Relaxed structures: SrAlSi

Films of SrAlSi with (11-20) faces were cut to different thicknesses. Each has the bulk's composition, and bare surfaces. Indices refer to the conventional cell of the ordered crystal (P-6m2). The in-plane lattice was held at the bulk's, and all atoms relaxed.

The (11-20) surface of SrAlSi (P-6m2), 4.2 Å film, relaxed in r2SCAN (VASP):
6
Lattice="4.7768 0 0 0 7.3626 0 0 0 15.117" pbc="T T F"
Al 2.388 6.258 6.38
Sr 0 3.524 6.471
Si 2.388 1.262 6.759
Si 2.388 4.943 8.358
Sr 0 7.205 8.646
Al 2.388 2.577 8.737

The (11-20) surface of SrAlSi (P-6m2), 4.2 Å film, relaxed in PBEsol (VASP):
6
Lattice="4.6501 0 0 0 7.3478 0 0 0 15.117" pbc="T T F"
Al 2.325 6.24 6.349
Sr 0 3.519 6.493
Si 2.325 1.262 6.771
Si 2.325 4.936 8.346
Sr 0 7.193 8.624
Al 2.325 2.566 8.768

The (11-20) surface of SrAlSi (P-6m2), 6.4 Å film, relaxed in r2SCAN (VASP):
9
Lattice="4.7768 0 0 0 7.3626 0 0 0 17.234" pbc="T T F"
Sr 0 3.506 6.325
Si 2.388 1.305 6.444
Al 2.388 6.266 6.543
Sr 0 0.017 8.617
Al 2.388 2.381 8.617
Si 2.388 4.897 8.617
Al 2.388 6.266 10.691
Si 2.388 1.305 10.79
Sr 0 3.506 10.909

The (11-20) surface of SrAlSi (P-6m2), 6.4 Å film, relaxed in PBEsol (VASP):
9
Lattice="4.6501 0 0 0 7.3478 0 0 0 17.234" pbc="T T F"
Si 2.325 1.308 6.432
Sr 0 3.513 6.369
Al 2.325 6.246 6.538
Sr 0 0.014 8.617
Al 2.325 2.362 8.617
Si 2.325 4.881 8.617
Al 2.325 6.246 10.696
Si 2.325 1.308 10.802
Sr 0 3.513 10.865

The (11-20) surface of SrAlSi (P-6m2), 8.5 Å film, relaxed in r2SCAN (VASP):
12
Lattice="4.7768 0 0 0 7.3626 0 0 0 19.351" pbc="T T F"
Sr 0 3.511 6.265
Al 2.388 6.2 6.367
Si 2.388 1.266 6.547
Sr 0 0.006 8.547
Si 2.388 4.95 8.542
Al 2.388 2.473 8.633
Al 2.388 6.154 10.718
Si 2.388 1.269 10.809
Sr 0 3.687 10.804
Si 2.388 4.948 12.804
Al 2.388 2.519 12.984
Sr 0 7.192 13.086

The (11-20) surface of SrAlSi (P-6m2), 8.5 Å film, relaxed in PBEsol (VASP):
12
Lattice="4.6501 0 0 0 7.3478 0 0 0 19.351" pbc="T T F"
Sr 0 3.516 6.319
Al 2.325 6.183 6.356
Si 2.325 1.269 6.55
Si 2.325 4.936 8.534
Sr 0 0.005 8.562
Al 2.325 2.46 8.645
Al 2.325 6.134 10.706
Si 2.325 1.262 10.817
Sr 0 3.679 10.789
Si 2.325 4.943 12.801
Al 2.325 2.509 12.995
Sr 0 7.19 13.032

The (11-20) surface of SrAlSi (P-6m2), 10.6 Å film, relaxed in r2SCAN (VASP):
15
Lattice="4.7768 0 0 0 7.3626 0 0 0 21.4681" pbc="T T F"
Sr 0 3.498 6.199
Al 2.388 6.189 6.378
Si 2.388 1.275 6.474
Sr 0 7.359 8.524
Al 2.388 2.46 8.571
Si 2.388 4.941 8.564
Si 2.388 1.273 10.734
Sr 0 3.713 10.734
Al 2.388 6.155 10.734
Al 2.388 2.46 12.898
Si 2.388 4.941 12.904
Sr 0 7.359 12.944
Si 2.388 1.275 14.994
Al 2.388 6.189 15.09
Sr 0 3.498 15.269

The (11-20) surface of SrAlSi (P-6m2), 10.6 Å film, relaxed in PBEsol (VASP):
15
Lattice="4.6501 0 0 0 7.3478 0 0 0 21.4681" pbc="T T F"
Sr 0 3.508 6.265
Al 2.325 6.175 6.379
Si 2.325 1.278 6.472
Sr 0 7.345 8.545
Al 2.325 2.449 8.58
Si 2.325 4.929 8.565
Si 2.325 1.259 10.734
Sr 0 3.697 10.734
Al 2.325 6.133 10.734
Al 2.325 2.449 12.888
Si 2.325 4.929 12.903
Sr 0 7.345 12.923
Si 2.325 1.278 14.996
Al 2.325 6.175 15.089
Sr 0 3.508 15.203
